Relaxed structures: TmPtSb

Superlattices of TmPtSb and TmPdSb were built with (001) interfaces. Each has n planes of Pt and then n of Pd, and n was varied. Each stands free: its atoms and lattice relaxed, so the two kinds of layer share one in-plane lattice. The two pure crystals are given unstrained, in the same structure.

TmPtSb (F-43m), spin-polarized, relaxed in PBEsol (our DFT code):
{"group": "F-43m", "cell": {"a": 6.522}, "sites": [["Pt", "4c", 0.25, 0.25, 0.25], ["Sb", "4b", 0, 0, 0.5], ["Tm", "4a", 0, 0, 0]]}

TmPtSb (F-43m), spin-polarized, relaxed in r2SCAN (VASP):
{"group": "F-43m", "cell": {"a": 6.559}, "sites": [["Pt", "4c", 0.25, 0.25, 0.25], ["Sb", "4b", 0, 0, 0.5], ["Tm", "4a", 0, 0, 0]]}

TmPtSb (F-43m), spin-polarized, relaxed in HSE06 (our DFT code):
{"group": "F-43m", "cell": {"a": 6.544}, "sites": [["Pt", "4c", 0.25, 0.25, 0.25], ["Sb", "4b", 0, 0, 0.5], ["Tm", "4a", 0, 0, 0]]}

TmPtSb (F-43m), spin-polarized, relaxed in HSE12 (our DFT code) (doubtful: the cells may be in different spin or electronic states, so their differences needn't come from the stated change):
{"group": "F-43m", "cell": {"a": 6.523}, "sites": [["Pt", "4c", 0.25, 0.25, 0.25], ["Sb", "4b", 0, 0, 0.5], ["Tm", "4a", 0, 0, 0]]}

Tm2PdPtSb2 (P-4m2), 1 + 1 superlattice, spin-polarized, relaxed in HSE12 (our DFT code) (doubtful):
{"group": "P-4m2", "cell": {"a": 4.605, "c": 6.52}, "sites": [["Pd", "1a", 0, 0, 0], ["Pt", "1c", 0.5, 0.5, 0.5], ["Sb", "2g", 0, 0.5, 0.7499], ["Tm", "2g", 0, 0.5, 0.2507]]}

TmPdSb (F-43m), spin-polarized, relaxed in PBEsol (our DFT code):
{"group": "F-43m", "cell": {"a": 6.514}, "sites": [["Pd", "4c", 0.25, 0.25, 0.25], ["Sb", "4b", 0, 0, 0.5], ["Tm", "4a", 0, 0, 0]]}

TmPdSb (F-43m), spin-polarized, relaxed in r2SCAN (VASP):
{"group": "F-43m", "cell": {"a": 6.563}, "sites": [["Pd", "4c", 0.25, 0.25, 0.25], ["Sb", "4b", 0, 0, 0.5], ["Tm", "4a", 0, 0, 0]]}

TmPdSb (F-43m), spin-polarized, relaxed in HSE06 (our DFT code):
{"group": "F-43m", "cell": {"a": 6.554}, "sites": [["Pd", "4c", 0.25, 0.25, 0.25], ["Sb", "4b", 0, 0, 0.5], ["Tm", "4a", 0, 0, 0]]}

TmPdSb (F-43m), spin-polarized, relaxed in HSE12 (our DFT code) (doubtful: the cells may be in different spin or electronic states, so their differences needn't come from the stated change):
{"group": "F-43m", "cell": {"a": 6.535}, "sites": [["Pd", "4c", 0.25, 0.25, 0.25], ["Sb", "4b", 0, 0, 0.5], ["Tm", "4a", 0, 0, 0]]}
